Relaxed structures: Sr3TiAl2O9

One point defect at a time was put into Sr3TiAl2O9: Al vacancy; Sr vacancy (site 1 of 2). The perfect cell has 45 atoms. Its lattice was held, and the atoms relaxed.

A neutral Al vacancy in Sr3TiAl2O9 (P-3m1), 45-atom cell, relaxed in r2SCAN:
{"group": "R3", "cell": {"a": 9.386, "c": 19.941}, "sites": [["Al", "3a", 0, 0, 0.0532], ["Al", "3a", 0, 0, 0.3885], ["Al", "9b", 0.0009, 0.3452, 0.6112], ["O", "9b", 0.0019, 0.4946, 0.8917], ["O", "9b", 0.0021, 0.8384, 0.1096], ["O", "9b", 0.0068, 0.1663, 0.9989], ["O", "9b", 0.0109, 0.1885, 0.662], ["O", "9b", 0.1615, 0.6756, 0.4483], ["O", "9b", 0.1634, 0.3345, 0.5569], ["O", "9b", 0.1642, 0.1579, 0.4443], ["O", "9b", 0.1668, 0.8298, 0.8898], ["O", "9b", 0.167, 0.0041, 0.334], ["Sr", "3a", 0, 0, 0.2234], ["Sr", "3a", 0, 0, 0.5644], ["Sr", "3a", 0, 0, 0.8826], ["Sr", "9b", 0.0009, 0.3217, 0.7748], ["Sr", "9b", 0.0138, 0.6693, 0.335], ["Ti", "9b", 0.0008, 0.6588, 0.8327]]}

A neutral Al vacancy in Sr3TiAl2O9 (P-3m1), 45-atom cell, relaxed in PBEsol:
{"group": "R3", "cell": {"a": 9.359, "c": 19.884}, "sites": [["Al", "3a", 0, 0, 0.0549], ["Al", "3a", 0, 0, 0.7201], ["Al", "9b", 0.0016, 0.3446, 0.2779], ["O", "9b", 0.0002, 0.4946, 0.5584], ["O", "9b", 0.0033, 0.8388, 0.7766], ["O", "9b", 0.0051, 0.1659, 0.6658], ["O", "9b", 0.0073, 0.1842, 0.3297], ["O", "9b", 0.1613, 0.6729, 0.1141], ["O", "9b", 0.1638, 0.3349, 0.2232], ["O", "9b", 0.1639, 0.1592, 0.1108], ["O", "9b", 0.1669, 0.8299, 0.5563], ["O", "9b", 0.1672, 0.0042, 0.0003], ["Sr", "3a", 0, 0, 0.2314], ["Sr", "3a", 0, 0, 0.5489], ["Sr", "3a", 0, 0, 0.89], ["Sr", "9b", 0.0004, 0.3208, 0.4414], ["Sr", "9b", 0.0138, 0.6682, 0.0017], ["Ti", "9b", 0.0073, 0.674, 0.8328]]}

A neutral Sr vacancy (site 1 of 2) in Sr3TiAl2O9 (P-3m1), 45-atom cell, relaxed in r2SCAN:
{"group": "R-3", "cell": {"a": 9.386, "c": 19.941}, "sites": [["Al", "18f", 0.0004, 0.6703, 0.9463], ["O", "9e", 0, 0.5, 0], ["O", "18f", 0.0001, 0.8273, 0.8876], ["O", "18f", 0.0008, 0.8313, 0.2238], ["O", "18f", 0.0009, 0.1696, 0.4433], ["O", "18f", 0.0062, 0.5035, 0.3334], ["Sr", "6c", 0, 0, 0.3323], ["Sr", "18f", 0, 0.3299, 0.8915], ["Ti", "3b", 0, 0, 0.5], ["Ti", "6c", 0, 0, 0.1625]]}

A neutral Sr vacancy (site 1 of 2) in Sr3TiAl2O9 (P-3m1), 45-atom cell, relaxed in PBEsol:
{"group": "R-3", "cell": {"a": 9.359, "c": 19.884}, "sites": [["Al", "18f", 0.0004, 0.67, 0.9463], ["O", "9e", 0, 0.5, 0], ["O", "18f", 0.0002, 0.8273, 0.8873], ["O", "18f", 0.001, 0.8318, 0.2237], ["O", "18f", 0.0012, 0.1697, 0.4434], ["O", "18f", 0.0069, 0.5037, "1/3"], ["Sr", "6c", 0, 0, 0.3323], ["Sr", "18f", 0, 0.3298, 0.8915], ["Ti", "3b", 0, 0, 0.5], ["Ti", "6c", 0, 0, 0.1629]]}
